Relaxed structures: Ti2Rh

In Ti2Rh, one Rh atom in 9 was replaced by Ru or Pd. All runs used one cell of 27 atoms, in which the atoms and the lattice relaxed.

Ru substituting for Rh in Ti2Rh (I4/mmm), 1 in 9, relaxed in r2SCAN:
{"group": "I4/mmm", "cell": {"a": 9.162, "c": 9.777}, "sites": [["Rh", "8h", 0.1664, 0.1664, 0.5], ["Rh", "8i", 0, 0.3345, 0], ["Ru", "2a", 0, 0, 0], ["Ti", "4e", 0, 0, 0.3386], ["Ti", "16m", 0.1657, 0.1657, 0.1602], ["Ti", "16n", 0, 0.3332, 0.3386]]}

Ru substituting for Rh in Ti2Rh (I4/mmm), 1 in 9, relaxed in PBEsol:
{"group": "I4/mmm", "cell": {"a": 9.108, "c": 9.666}, "sites": [["Rh", "8h", 0.1664, 0.1664, 0.5], ["Rh", "8i", 0, 0.3346, 0], ["Ru", "2a", 0, 0, 0], ["Ti", "4e", 0, 0, 0.3383], ["Ti", "16m", 0.1658, 0.1658, 0.1606], ["Ti", "16n", 0, 0.3332, 0.3381]]}

Ru substituting for Rh in Ti2Rh (I4/mmm), 1 in 9, relaxed in r2SCAN+SOC:
{"group": "I4/mmm", "cell": {"a": 9.162, "c": 9.777}, "sites": [["Rh", "8h", 0.1664, 0.1664, 0.5], ["Rh", "8i", 0, 0.3346, 0], ["Ru", "2a", 0, 0, 0], ["Ti", "4e", 0, 0, 0.3386], ["Ti", "16m", 0.1657, 0.1657, 0.1602], ["Ti", "16n", 0, 0.3332, 0.3386]]}

Ru substituting for Rh in Ti2Rh (I4/mmm), 1 in 9, relaxed in HSE06:
{"group": "I4/mmm", "cell": {"a": 9.095, "c": 9.823}, "sites": [["Rh", "8h", 0.1663, 0.1663, 0.5], ["Rh", "8i", 0, 0.3346, 0], ["Ru", "2a", 0, 0, 0], ["Ti", "4e", 0, 0, 0.3383], ["Ti", "16m", 0.1656, 0.1656, 0.1603], ["Ti", "16n", 0, 0.3333, 0.3384]]}

Pd substituting for Rh in Ti2Rh (I4/mmm), 1 in 9, relaxed in r2SCAN:
{"group": "I4/mmm", "cell": {"a": 9.154, "c": 9.845}, "sites": [["Pd", "2a", 0, 0, 0], ["Rh", "8h", 0.1668, 0.1668, 0.5], ["Rh", "8i", 0, 0.3322, 0], ["Ti", "4e", 0, 0, 0.3396], ["Ti", "16m", 0.1678, 0.1678, 0.163], ["Ti", "16n", 0, 0.3336, 0.3387]]}

Pd substituting for Rh in Ti2Rh (I4/mmm), 1 in 9, relaxed in PBEsol:
{"group": "I4/mmm", "cell": {"a": 9.106, "c": 9.722}, "sites": [["Pd", "2a", 0, 0, 0], ["Rh", "8h", 0.1667, 0.1667, 0.5], ["Rh", "8i", 0, 0.3322, 0], ["Ti", "4e", 0, 0, 0.3389], ["Ti", "16m", 0.1678, 0.1678, 0.1633], ["Ti", "16n", 0, 0.3336, 0.3383]]}

Pd substituting for Rh in Ti2Rh (I4/mmm), 1 in 9, relaxed in r2SCAN+SOC:
{"group": "I4/mmm", "cell": {"a": 9.157, "c": 9.842}, "sites": [["Pd", "2a", 0, 0, 0], ["Rh", "8h", 0.1668, 0.1668, 0.5], ["Rh", "8i", 0, 0.3322, 0], ["Ti", "4e", 0, 0, 0.3395], ["Ti", "16m", 0.1678, 0.1678, 0.1629], ["Ti", "16n", 0, 0.3336, 0.3387]]}

Pd substituting for Rh in Ti2Rh (I4/mmm), 1 in 9, relaxed in HSE06:
{"group": "I4/mmm", "cell": {"a": 9.073, "c": 9.928}, "sites": [["Pd", "2a", 0, 0, 0], ["Rh", "8h", 0.1672, 0.1672, 0.5], ["Rh", "8i", 0, 0.332, 0], ["Ti", "4e", 0, 0, 0.3397], ["Ti", "16m", 0.168, 0.168, 0.1636], ["Ti", "16n", 0, 0.3336, 0.3384]]}
